Crystal record: Sn5S3Se2 (C2/m)

Sn5S3Se2 was modelled from Pb5S3Se2 (C2/m; itself made from PbS by substitution) by replacing Pb by Sn.

Method
r2SCAN: meta-GGA DFT (our DFT code), gave the structure
PBEsol: plane-wave DFT (our DFT code), relaxed for itself
PBEsol+SOC: plane-wave DFT (VASP), at the r2SCAN geometry

Computing times, on virtual CPUs of a shared AMD EPYC server
Method | k-points | One run
r2SCAN (our DFT code) | 6×6×6 | 1.9 min on 1 CPU
r2SCAN (VASP) | 6×6×6 | not given
PBEsol (our DFT code) | 6×6×6 | 72 s on 1 CPU
PBEsol+SOC (VASP) | 6×6×6 | not given
r2SCAN+rVV10 (VASP) | 6×6×6 | not given
TASK (VASP) | 6×6×6 | not given
One run is the wall time to compute the 10-atom cell from scratch, at fixed geometry with those k-points, plus any analysis of its bands, orbitals and charges, which differs between methods.

The formation energy's elemental references include the S8 molecule.

Structure
The crystal is monoclinic (C2/m). Its primitive cell in JSON:
{"lattice_angstrom": [[0.0, -4.1674, 0.0], [-6.892, 2.0837, 0.0064], [-1.8714, 2.0837, -8.9094]], "species": ["S", "S", "S", "Se", "Se", "Sn", "Sn", "Sn", "Sn", "Sn"], "fractional": [[0.0, 0.0, 0.0], [0.3975, 0.2034, 0.5915], [0.6025, 0.7966, 0.4085], [0.2027, 0.6024, 0.803], [0.7973, 0.3976, 0.197], [0.4058, 0.7127, 0.0989], [0.5942, 0.2873, 0.9011], [0.8014, 0.9095, 0.6933], [0.0, 0.5, 0.5], [0.1986, 0.0905, 0.3067]]}

Properties
Property | Method and value
Band gap (eV) | r2SCAN gives 0.00, PBEsol+SOC gives 0.17
Formation energy (eV/atom) | r2SCAN gives −0.407, PBEsol gives −0.458
Volume per atom (Å³) | r2SCAN gives 25.59, PBEsol gives 24.68
Bulk modulus (GPa) | PBEsol gives 59

It has no band gap in r2SCAN. GLLB-SC in the program GPAW has no result, as it needs a gap in the underlying bands, and they have none.

Stability
The polar vibrations of monochalcogenides of Ge, Sn or Pb are sensitive to the pseudopotential, the basis and, with a narrow gap or none, the k-mesh. Under one functional, two programs can differ on them by tens of cm⁻¹, and even on whether the cell is stable, so a difference between methods needn't come from the functional. At 0 K, r2SCAN finds it unstable, with imaginary vibration at the zone centre (down to 69i cm⁻¹), though PBEsol finds no imaginary vibration at the zone centre.